Relaxed structures: AgInTeS

In AgInTeS, every In atom was replaced by Sc or Ga. Each began in the structure of AgInTeS, and the atoms and the lattice relaxed within its symmetry.

AgInTeS (I212121), relaxed in LDA (CP2K):
{"group": "I2_12_12_1", "cell": {"a": 5.972, "b": 6.146, "c": 11.975}, "sites": [["Ag", "4c", 0, 0.25, 0.5956], ["In", "4c", 0, 0.25, 0.118], ["S", "4b", 0.25, 0.0156, 0], ["Te", "4a", 0.2247, 0.5, 0.75]]}

AgScTeS (I212121), relaxed in PBEsol (VASP):
{"group": "I2_12_12_1", "cell": {"a": 5.829, "b": 6.264, "c": 12.005}, "sites": [["Ag", "4c", 0, 0.25, 0.646], ["S", "4a", 0.2394, 0, 0.25], ["Sc", "4c", 0, 0.25, 0.1455], ["Te", "4b", 0.25, 0.499, 0.5]]}

AgScTeS (I212121), relaxed in LDA (CP2K):
{"group": "I2_12_12_1", "cell": {"a": 5.763, "b": 6.23, "c": 11.886}, "sites": [["Ag", "4c", 0, 0.25, 0.648], ["S", "4a", 0.2383, 0, 0.25], ["Sc", "4c", 0, 0.25, 0.1452], ["Te", "4b", 0.25, 0.4993, 0.5]]}

AgGaTeS (I212121), relaxed in LDA (CP2K):
{"group": "I2_12_12_1", "cell": {"a": 5.707, "b": 6.112, "c": 11.213}, "sites": [["Ag", "4c", 0, 0.25, 0.5905], ["Ga", "4c", 0, 0.25, 0.1172], ["S", "4b", 0.25, 0.0438, 0], ["Te", "4a", 0.2467, 0.5, 0.75]]}

AgGaTeS (I212121), held on the lattice of AgInTeS, relaxed in r2SCAN (VASP):
{"group": "I2_12_12_1", "cell": {"a": 6.083, "b": 6.323, "c": 12.034}, "sites": [["Ag", "4c", 0, 0.25, 0.6102], ["Ga", "4c", 0, 0.25, 0.1112], ["S", "4b", 0.25, 0.0527, 0], ["Te", "4a", 0.2316, 0.5, 0.25]]}

AgGaTeS (I212121), held on the lattice of AgInTeS, relaxed in PBEsol (VASP):
{"group": "I2_12_12_1", "cell": {"a": 6.016, "b": 6.192, "c": 12.043}, "sites": [["Ag", "4c", 0, 0.25, 0.607], ["Ga", "4c", 0, 0.25, 0.1122], ["S", "4b", 0.25, 0.0423, 0], ["Te", "4a", 0.2401, 0.5, 0.25]]}

AgGaTeS (I212121), held on the lattice of AgInTeS, relaxed in LDA (CP2K):
{"group": "I2_12_12_1", "cell": {"a": 5.972, "b": 6.146, "c": 11.975}, "sites": [["Ag", "4c", 0, 0.25, 0.603], ["Ga", "4c", 0, 0.25, 0.1131], ["S", "4b", 0.25, 0.0404, 0], ["Te", "4a", 0.2424, 0.5, 0.25]]}
